Relaxed structures: SnGe2SiO8

One point defect at a time was put into SnGe2SiO8: O vacancy (next to 2 Ge and 1 Sn); Ge vacancy; Sn-on-Ge antisite. The perfect cell has 24 atoms. Its lattice was held, and the atoms relaxed.

A neutral O vacancy (next to 2 Ge and 1 Sn) in SnGe2SiO8 (Cmmm), 24-atom cell, relaxed in r2SCAN (VASP):
{"group": "Imm2", "cell": {"a": 6.218, "b": 11.694, "c": 6.336}, "sites": [["Ge", "4d", 0, 0.1355, 0.9907], ["Ge", "4d", 0, 0.3717, 0.0074], ["O", "2a", 0, 0, 0.8521], ["O", "2b", 0, 0.5, 0.1853], ["O", "2b", 0, 0.5, 0.8205], ["O", "4d", 0, 0.2497, 0.2052], ["O", "4d", 0, 0.252, 0.7984], ["O", "8e", 0.1934, 0.1353, 0.5064], ["O", "8e", 0.1942, 0.3599, 0.505], ["Si", "4d", 0, 0.2462, 0.5101], ["Sn", "2a", 0, 0, 0.392], ["Sn", "2b", 0, 0.5, 0.5]]}

A neutral O vacancy (next to 2 Ge and 1 Sn) in SnGe2SiO8 (Cmmm), 24-atom cell, relaxed in PBEsol (VASP):
{"group": "Imm2", "cell": {"a": 6.235, "b": 11.731, "c": 6.347}, "sites": [["Ge", "4d", 0, 0.1355, 0.9904], ["Ge", "4d", 0, 0.3717, 0.0074], ["O", "2a", 0, 0, 0.8528], ["O", "2b", 0, 0.5, 0.1851], ["O", "2b", 0, 0.5, 0.8207], ["O", "4d", 0, 0.2496, 0.2056], ["O", "4d", 0, 0.252, 0.7986], ["O", "8e", 0.1931, 0.135, 0.507], ["O", "8e", 0.194, 0.3598, 0.5051], ["Si", "4d", 0, 0.246, 0.5091], ["Sn", "2a", 0, 0, 0.3901], ["Sn", "2b", 0, 0.5, 0.5001]]}

A neutral Sn-on-Ge antisite in SnGe2SiO8 (Cmmm), 24-atom cell, relaxed in r2SCAN (VASP):
24
Lattice="0 6.2182 0 -6.336 0 0 3.168 -3.1091 5.8471" pbc="T T T"
Sn -3.168 0 0.018
Sn 0 3.109 0.015
O -4.353 3.109 0.123
O -1.983 3.109 0.123
Ge 0 0 1.48
O -3.168 1.225 1.61
O 0 1.892 1.636
Ge -3.168 3.109 1.575
O 0 4.327 1.636
O -3.168 4.993 1.61
O -1.349 0 2.814
O 1.349 0 2.814
Si -3.168 0 2.891
O -4.451 3.109 2.942
O -1.885 3.109 2.942
Si 0 3.109 2.912
O 0 -1.962 4.214
O -3.168 -1.201 4.223
O -3.168 1.201 4.223
O 0 1.962 4.214
Sn 0 0 4.327
Ge -3.168 3.109 4.32
O -2.02 3.109 5.828
O 2.02 3.109 5.828

A neutral Sn-on-Ge antisite in SnGe2SiO8 (Cmmm), 24-atom cell, relaxed in PBEsol (VASP):
24
Lattice="0 6.2354 0 -6.3467 0 0 3.1733 -3.1177 5.8656" pbc="T T T"
Sn -3.173 0 0.018
Sn 0 3.118 0.014
O -4.358 3.118 0.123
O -1.988 3.118 0.123
Ge 0 0 1.485
O -3.173 1.227 1.616
O 0 1.898 1.64
Ge -3.173 3.118 1.581
O 0 4.337 1.64
O -3.173 5.009 1.616
O -1.349 0 2.823
O 1.349 0 2.823
Si -3.173 0 2.901
Si 0 3.118 2.919
O -4.458 3.118 2.951
O -1.888 3.118 2.951
O 0 -1.969 4.228
O -3.173 -1.203 4.236
O -3.173 1.203 4.236
O 0 1.969 4.228
Sn 0 0 4.341
Ge -3.173 3.118 4.334
O -2.025 3.118 5.846
O 2.025 3.118 5.846
